Ba3Cr2O5F2 (I4/mmm)

The starting structure is that of Ba3In2O5F2 (I4/mmm), with In replaced by Cr.

VASP relaxed the atoms and the lattice in PBE+U, with PBE PAW potentials (O, F, Cr_pv, Ba_sv_GW), a 520 eV cutoff, Gaussian smearing of 0.05 eV, U = 3.7 eV on Cr d and 4×4×4 k-points along the computed cell's own vectors. r2SCAN was run once at that geometry, with no U, from the same starting spins. Its potential for Cr has the 3p shell in the core. The spins are collinear and spin–orbit coupling is left out, so no moment has an orbital part. An atom's moment is the part within a sphere round it, so the atoms' moments needn't add up to the cell's. In a test, such moments on V to Ni lay typically 0.2 to 0.4 μB from measured ordered moments. In a test, a search of spin orders like the one below ended with antiparallel spins for three in four known antiferromagnets, and with parallel ones for seven in eight ferromagnets.

Computing times, on virtual CPUs of a shared Intel Xeon server
Method | k-points | Work | Runs | Total CPU time
PBE+U (VASP) | 4×4×4 | 1 cell of 24 atoms, relaxed | 8 | 6.2 h
r2SCAN (VASP) | 4×4×4 | 1 cell of 24 atoms, fixed geometry | 1 | 2.3 h
A total includes any relaxation, mostly from another method's geometry, and further runs for band edges, spin states, other properties or references, whose cells and meshes can differ.

The PBE+U formation energy is against the pure elements, each relaxed by the same method but with no U on Cr. It includes the fitted corrections of Wang et al. (2021) that the Materials Project uses: −0.687 eV for each O, −0.462 eV for each F and −1.999 eV for each Cr. In a test on known compounds, such values lay typically 0.05 eV per atom from measured enthalpies, and over 0.18 in one case of ten. It doesn't show whether the crystal is stable against other compounds.

The crystal is tetragonal (I4/mmm). Its 24-atom cell in fractional coordinates:
a, b, c = 5.729, 5.729, 11.383 Å; α, β, γ = 75.43°, 90°, 90°
O 0.25 0.1525 0.195
O 0.75 0.1525 0.195
O 0 0 0
O 0.75 0.8475 0.805
O 0.25 0.8475 0.805
O 0.75 0.6525 0.195
O 0.25 0.6525 0.195
O 0.5 0.5 0
O 0.25 0.3475 0.805
O 0.75 0.3475 0.805
F 0.5 0.3035 0.393
F 0.5 0.6965 0.607
F 0 0.8035 0.393
F 0 0.1965 0.607
Cr 0.5 0.5879 0.8242
Cr 0.5 0.4121 0.1758
Cr 0 0.0879 0.8242
Cr 0 0.9121 0.1758
Ba 0.5 0 0
Ba 0.5 0.8267 0.3466
Ba 0.5 0.1733 0.6534
Ba 0 0.5 0
Ba 0 0.3267 0.3466
Ba 0 0.6733 0.6534

Spin moments in μB, in the same order of atoms:
PBE+U: 0.00 0.00 0.00 0.00 0.00 0.00 0.00 0.00 0.00 0.00 0.00 0.00 0.00 0.00 2.86 −2.86 −2.86 2.86 0.00 0.00 0.00 0.00 0.00 0.00
r2SCAN: 0.00 0.00 0.00 0.00 0.00 0.00 0.00 0.00 0.00 0.00 0.00 0.00 0.00 0.00 2.76 −2.76 −2.76 2.76 0.00 0.00 0.00 0.00 0.00 0.00

Net spin moment of the 24-atom cell: PBE+U gives 0.00 μB, r2SCAN gives 0.00 μB
Formation energy: PBE+U gives −3.036 eV/atom
Volume: PBE+U gives 15.07 Å³ per atom

In PBE+U the state given has antiparallel spins that cancel, and a gap at the computed k-points. Its spins started with sizes of 4 μB on Cr. The cell was doubled to hold this order. The crystal was first relaxed from a start with parallel spins, and two other patterns of signs were then tried at that geometry. The lower lay 49 meV per atom of Cr below the first state, so it was relaxed in its turn and is the one given. The first had parallel spins, with a net moment of 12.00 μB for this cell. An order that wasn't tried may lie lower. The relaxation kept the symmetry of the atoms and their starting spins. Any distortions of under 0.02 Å were then averaged out.